Relaxed structures: WGeSi

The outermost plane of Ge on both faces of a (100) film of WGeSi was replaced by Pd, Sn or Pt. The film has 15 atoms in its cell. They relaxed, at the in-plane lattice that an earlier step gave it.

A (100) film of WGeSi, about 8 Å thick, with Sn for the outermost Ge, relaxed in PBEsol (VASP):
15
Lattice="3.2564 0 0 0 8.0162 0 0 0 19.6862" pbc="T T F"
Sn 1.628 1.336 6.155
Si 1.628 6.628 6.672
W 1.628 4.058 6.824
Si 0 2.645 8.154
Ge 0 5.376 8.24
W 0 7.991 8.279
Ge 1.628 1.36 9.843
W 1.628 3.983 9.843
Si 1.628 6.726 9.843
Ge 0 5.376 11.446
W 0 7.991 11.407
Si 0 2.645 11.532
W 1.628 4.058 12.862
Si 1.628 6.628 13.014
Sn 1.628 1.336 13.531

A (100) film of WGeSi, about 8 Å thick, with Pt for the outermost Ge, relaxed in PBEsol (VASP):
15
Lattice="3.2564 0 0 0 8.0162 0 0 0 19.6862" pbc="T T F"
Pt 1.628 1.328 6.542
Si 1.628 6.701 6.611
W 1.628 3.99 6.801
Si 0 2.617 8.109
Ge 0 5.389 8.211
W 0 8.001 8.263
Ge 1.628 1.366 9.843
W 1.628 4.016 9.843
Si 1.628 6.703 9.843
W 0 8.001 11.423
Ge 0 5.389 11.476
Si 0 2.617 11.578
W 1.628 3.99 12.885
Pt 1.628 1.328 13.144
Si 1.628 6.701 13.075
